LiCdN (P21/c)

LiCdN was built from LiBeN (P21/c) by replacing Be by Cd.

Structure relaxed by PBEsol in the program VASP. Relaxed separately: the machine-learned potential SevenNet-l3i5+D3(BJ).

Computing times, on virtual CPUs of a shared server
Method | k-points | One run
PBEsol (VASP) | 7×5×5 | 4.5 min on 1 CPU
SevenNet-l3i5+D3(BJ) | n/a | 1.1 s on 1 CPU
One run is the wall time to compute the 12-atom cell from scratch, at fixed geometry with those k-points, plus any analysis of its bands, orbitals and charges, which differs between methods.

The cell's proportions changed by 39% as it relaxed.

The crystal is monoclinic (P21/c). Its primitive cell in extended XYZ format, in Å:
12
Lattice="5.0217 0 -0.8113 0 5.4382 0 -4.5708 0 6.6051" pbc="T T T"
Li 1.085 3.155 0.484
Li 1.652 0.435 2.007
Li -0.634 2.284 5.31
Li -1.201 5.003 3.786
Cd -1.122 2.316 2.419
Cd 3.859 5.035 0.072
Cd 1.573 3.122 3.374
Cd -3.408 0.403 5.722
N 0.182 1.364 0.962
N 2.554 4.083 1.53
N 0.269 4.074 4.832
N -2.103 1.355 4.264

Li has 3 N at 2.03 to 2.13 Å; Cd has 3 N at 2.18 to 2.30 Å.

At 0 K, PBEsol finds no imaginary vibration at the zone centre.

Property | PBEsol | SevenNet-l3i5+D3(BJ)
Formation energy (eV/atom) | 0.006 | −0.018
Volume per atom (Å³) | 13.35 | 13.41
Bulk modulus (GPa) | 71 | 59
Shear modulus (GPa) | 32 | 21
Debye temperature from elasticity (K) | 338 | 277

It has no band gap in PBEsol.